Tetragonal Eu2Li2Te2HF from first principles

Eu2Li2Te2HF was built from EuCuTeF (P4/nmm) by replacing Cu by Li, then making a 1 + 1 superlattice of F and H (100) planes.

PBEsol: plane-wave DFT (our DFT code), gave the structure
HSE06: hybrid DFT (VASP), at the PBEsol geometry
SevenNet-0: machine-learned potential, relaxed for itself

Computing times, on virtual CPUs of a shared AMD EPYC server
Method | k-points | One run
PBEsol (our DFT code) | 6×6×3 | 46 s on 1 CPU
r2SCAN (our DFT code) | 6×6×3 | 47 s on 1 CPU
mBEEF (VASP) | 6×6×3 | not given
PBEsol0 (our DFT code) | 4×4×2 | 86 s on 2 CPUs
HSE06 (VASP) | 4×4×2 | not given
SevenNet-0 | n/a | under 1 s on 1 CPU
One run is the wall time to compute the 8-atom cell from scratch, at fixed geometry with those k-points, plus any analysis of its bands, orbitals and charges, which differs between methods.

Spin-orbit coupling is left out of the properties listed below, though the crystal holds Te. PBEsol: Without U the 4f levels lie too near the Fermi level. HSE06: An open 4f shell can settle in one of several states. Bulk Eu2Li2Te2HF (1 + 1 superlattice) was computed with parallel spins. At its relaxed geometry under PBEsol, the lower of two antiparallel starts ends within 15 meV per magnetic atom, so the true order is left open.

The crystal is tetragonal, P-4m2 (No. 115), with a = 4.221 Å, c = 9.042 Å. Its sites are H 1d (0, 0, 1/2); F 1c (1/2, 1/2, 1/2); Li 1a (0, 0, 0), 1b (1/2, 1/2, 0); Te 2g (1/2, 0, 0.193); Eu 2g (0, 1/2, 0.363).

At 0 K, PBEsol finds no imaginary vibration at the zone centre.

Property | Method and value
Band gap (eV) | PBEsol gives 0.15, HSE06 gives 1.86
Formation energy (eV/atom) | PBEsol gives −1.659, SevenNet-0 gives −1.675
Spin moment per atom (μB) | PBEsol gives 1.75, HSE06 gives 1.75
Volume per atom (Å³) | PBEsol gives 20.14, SevenNet-0 gives 21.20
Bulk modulus (GPa) | PBEsol gives 42, SevenNet-0 gives 42

The PBEsol gap is so narrow that the bands may be crossed or inverted. The hybrid PBEsol0 in our DFT code disagrees on the band gap, giving 2.70 eV.